SnHf2Ge3 (I-4m2)

SnHf2Ge3 was built from SnSi2Ge3 (I-4m2; itself made from SiGe by substitution) by replacing Si by Hf.

PBEsol: plane-wave DFT, gave the structure
PET-OMAD-S: machine-learned potential, relaxed for itself
r2SCAN: meta-GGA DFT, relaxed for itself

Computing times, on virtual CPUs of a shared Intel Xeon (Granite Rapids) server
Method | k-points | One run
PBEsol | 9×9×9 | 4.4 min on 1 CPU
r2SCAN | 9×9×9 | 3.1 min on 1 CPU
PET-OMAD-S | n/a | under 1 s on 1 CPU
One run is the wall time to compute the 6-atom cell from scratch, at fixed geometry with those k-points, plus any analysis of its bands, orbitals and charges, which differs between methods.

A machine-learned potential finds that this structure, once disturbed, distorts and gains at least 225 meV per atom. The density of states is a broadened average over interpolated bands, and can be 20% or more from the value at the Fermi level itself. The orbitals' densities at the program's own Fermi level add up to more than the PBEsol density of states. Two such values in three are over 10% too low, and some by half.

data_SnHf2Ge3
_symmetry_space_group_name_H-M 'I-4m2'
_symmetry_Int_Tables_number 119
_cell_length_a 4.469
_cell_length_b 4.469
_cell_length_c 16.719
_cell_angle_alpha 90
_cell_angle_beta 90
_cell_angle_gamma 90
loop_
_atom_site_label
_atom_site_fract_x
_atom_site_fract_y
_atom_site_fract_z
Hf1 0 0 0.3249
Ge1 0.5 0 0.0915
Ge2 0 0.5 0.25
Sn1 0 0 0

Method | Formation energy (eV/atom) | Volume per atom (Å³) | Density of states at E_F (states/eV per atom) | Highest phonon at Γ (cm⁻¹)
PBEsol | 0.333 | 27.82 | 0.18 | 245
PET-OMAD-S | 0.327 | 28.00 | n/a | 227
r2SCAN | 0.228 | 28.49 | 0.10 | n/a

It has no band gap in PBEsol, and the states at the Fermi level are mainly Ge p and Hf d.

At 0 K, PBEsol finds a vibration that is very soft or unstable. In PBEsol it is unstable against its elements.